Computed properties of MgZrRuIn (F-43m)

MgZrRuIn was derived from MgZrRuGa (F-43m; itself made from Sc2RuGa by substitution) by replacing Ga by In.

GPAW relaxed the cell in PBEsol, with GPAW's PBE PAW data sets, plane waves to 550 eV, Gaussian smearing of 0.1 eV. A copy was also relaxed with the machine-learned potential SevenNet-l3i5.

Computing times, on virtual CPUs of a shared server
Method | k-points | One run
PBEsol (GPAW) | 10×10×10 | 3.6 min on 2 CPUs
SevenNet-l3i5 | n/a | under 1 s on 1 CPU
One run is the wall time to compute the 4-atom cell from scratch, at fixed geometry with those k-points, plus any analysis of its bands, orbitals and charges, which differs between methods.

The density of states is a broadened average over interpolated bands, and can be 20% or more from the value at the Fermi level itself. The Fermi velocity is from interpolated bands, which at times puts it 10 to 20% too low.

The crystal is cubic (F-43m). Its primitive cell in JSON:
{"lattice_angstrom": [[0.0, 3.306, 3.306], [3.306, 0.0, 3.306], [3.306, 3.306, 0.0]], "species": ["Mg", "In", "Zr", "Ru"], "fractional": [[0.75, 0.75, 0.75], [0.5, 0.5, 0.5], [0.25, 0.25, 0.25], [0.0, 0.0, 0.0]]}

Property | Method and value
Formation energy (eV/atom) | PBEsol gives −0.183, SevenNet-l3i5 gives −0.166
Volume per atom (Å³) | PBEsol gives 18.07, SevenNet-l3i5 gives 19.06
Density of states at E_F (states/eV per atom) | PBEsol gives 0.69
Mean Fermi velocity (10⁵ m/s) | PBEsol gives 3.8

It has no band gap in PBEsol, and the states at the Fermi level are mainly Ru d and Zr d.

At 0 K, SevenNet-l3i5 finds a vibration that is very soft or unstable.